Relaxed structures: HfZrAs2S2

In HfZrAs2S2, every As atom was replaced by P or Bi. Each began in the structure of HfZrAs2S2, and the atoms and the lattice relaxed within its symmetry.

HfZrAs2S2 (Imm2), relaxed in HSE06:
{"group": "Imm2", "cell": {"a": 3.611, "b": 5.084, "c": 12.363}, "sites": [["As", "4d", 0, 0.2352, 0.3606], ["Hf", "2a", 0, 0, 0.9994], ["S", "2b", 0, 0.5, 0.0715], ["S", "2b", 0, 0.5, 0.6472], ["Zr", "2a", 0, 0, 0.7221]]}

HfZrP2S2 (Imm2), relaxed in PBEsol:
{"group": "Imm2", "cell": {"a": 3.487, "b": 4.869, "c": 12.184}, "sites": [["Hf", "2a", 0, 0, 0.9941], ["P", "4d", 0, 0.2291, 0.3613], ["S", "2b", 0, 0.5, 0.0693], ["S", "2b", 0, 0.5, 0.6487], ["Zr", "2a", 0, 0, 0.7268]]}

HfZrP2S2 (Imm2), relaxed in HSE06:
{"group": "Imm2", "cell": {"a": 3.547, "b": 4.881, "c": 12.27}, "sites": [["Hf", "2a", 0, 0, 0.9945], ["P", "4d", 0, 0.2269, 0.3608], ["S", "2b", 0, 0.5, 0.0721], ["S", "2b", 0, 0.5, 0.6465], ["Zr", "2a", 0, 0, 0.7267]]}

HfZrBi2S2 (Imm2), unstable to distortion according to a learned potential, relaxed in PBEsol:
{"group": "Imm2", "cell": {"a": 3.696, "b": 5.766, "c": 12.804}, "sites": [["Bi", "4d", 0, 0.2454, 0.3608], ["Hf", "2a", 0, 0, 0.0132], ["S", "2b", 0, 0.5, 0.0702], ["S", "2b", 0, 0.5, 0.6481], ["Zr", "2a", 0, 0, 0.7083]]}

HfZrBi2S2 (Imm2), unstable to distortion according to a learned potential, relaxed in HSE06:
{"group": "Imm2", "cell": {"a": 3.737, "b": 5.784, "c": 12.926}, "sites": [["Bi", "4d", 0, 0.2446, 0.3606], ["Hf", "2a", 0, 0, 0.0118], ["S", "2b", 0, 0.5, 0.0733], ["S", "2b", 0, 0.5, 0.6453], ["Zr", "2a", 0, 0, 0.7098]]}

HfZrP2S2 (Imm2), held on the lattice of HfZrAs2S2, relaxed in r2SCAN:
{"group": "Imm2", "cell": {"a": 3.626, "b": 5.096, "c": 12.425}, "sites": [["Hf", "2a", 0, 0, 0.9953], ["P", "4d", 0, 0.2285, 0.3611], ["S", "2b", 0, 0.5, 0.0736], ["S", "2b", 0, 0.5, 0.644], ["Zr", "2a", 0, 0, 0.7262]]}

HfZrP2S2 (Imm2), held on the lattice of HfZrAs2S2, relaxed in PBEsol:
{"group": "Imm2", "cell": {"a": 3.559, "b": 5.07, "c": 12.266}, "sites": [["Hf", "2a", 0, 0, 0.9949], ["P", "4d", 0, 0.2302, 0.3612], ["S", "2b", 0, 0.5, 0.0705], ["S", "2b", 0, 0.5, 0.6474], ["Zr", "2a", 0, 0, 0.7261]]}

HfZrP2S2 (Imm2), held on the lattice of HfZrAs2S2, relaxed in HSE06:
{"group": "Imm2", "cell": {"a": 3.612, "b": 5.083, "c": 12.367}, "sites": [["Hf", "2a", 0, 0, 0.9955], ["P", "4d", 0, 0.2273, 0.3605], ["S", "2b", 0, 0.5, 0.0737], ["S", "2b", 0, 0.5, 0.6449], ["Zr", "2a", 0, 0, 0.7263]]}
